Relaxed structures: ScInAl2N4

A uniaxial stress strained ScInAl2N4 along [0001]. Positive strain is tensile. The atoms and the rest of the lattice relaxed, so that the only stress is the imposed one.

ScInAl2N4 (P3m1), relaxed in PBEsol (VASP):
{"group": "P3m1", "cell": {"a": 3.308, "c": 10.65}, "sites": [["Al", "1c", "2/3", "1/3", 0.5062], ["Al", "1c", "2/3", "1/3", 0.9967], ["In", "1a", 0, 0, 0.2515], ["N", "1a", 0, 0, 0.4579], ["N", "1a", 0, 0, 0.9457], ["N", "1c", "2/3", "1/3", 0.1731], ["N", "1c", "2/3", "1/3", 0.682], ["Sc", "1a", 0, 0, 0.7468]]}

ScInAl2N4 (P3m1), -1% uniaxial strain along [0001], relaxed in PBEsol (VASP):
{"group": "P3m1", "cell": {"a": 3.318, "c": 10.544}, "sites": [["Al", "1c", "2/3", "1/3", 0.506], ["Al", "1c", "2/3", "1/3", 0.9958], ["In", "1a", 0, 0, 0.2509], ["N", "1a", 0, 0, 0.4587], ["N", "1a", 0, 0, 0.946], ["N", "1c", "2/3", "1/3", 0.1736], ["N", "1c", "2/3", "1/3", 0.683], ["Sc", "1a", 0, 0, 0.7459]]}

ScInAl2N4 (P3m1), -2% uniaxial strain along [0001], relaxed in PBEsol (VASP):
{"group": "P3m1", "cell": {"a": 3.328, "c": 10.437}, "sites": [["Al", "1c", "2/3", "1/3", 0.5058], ["Al", "1c", "2/3", "1/3", 0.9948], ["In", "1a", 0, 0, 0.2501], ["N", "1a", 0, 0, 0.4597], ["N", "1a", 0, 0, 0.9463], ["N", "1c", "2/3", "1/3", 0.1742], ["N", "1c", "2/3", "1/3", 0.6841], ["Sc", "1a", 0, 0, 0.7449]]}

ScInAl2N4 (P3m1), -3% uniaxial strain along [0001], relaxed in PBEsol (VASP):
{"group": "P3m1", "cell": {"a": 3.339, "c": 10.331}, "sites": [["Al", "1c", "2/3", "1/3", 0.5056], ["Al", "1c", "2/3", "1/3", 0.9938], ["In", "1a", 0, 0, 0.2492], ["N", "1a", 0, 0, 0.4607], ["N", "1a", 0, 0, 0.9467], ["N", "1c", "2/3", "1/3", 0.1748], ["N", "1c", "2/3", "1/3", 0.6853], ["Sc", "1a", 0, 0, 0.7438]]}

ScInAl2N4 (P3m1), -3% uniaxial strain along [0001], other dimensions held, relaxed in PBEsol (VASP):
{"group": "P3m1", "cell": {"a": 3.308, "c": 10.331}, "sites": [["Al", "1c", "2/3", "1/3", 0.5055], ["Al", "1c", "2/3", "1/3", 0.9941], ["In", "1a", 0, 0, 0.2501], ["N", "1a", 0, 0, 0.4603], ["N", "1a", 0, 0, 0.9467], ["N", "1c", "2/3", "1/3", 0.1742], ["N", "1c", "2/3", "1/3", 0.6845], ["Sc", "1a", 0, 0, 0.7447]]}
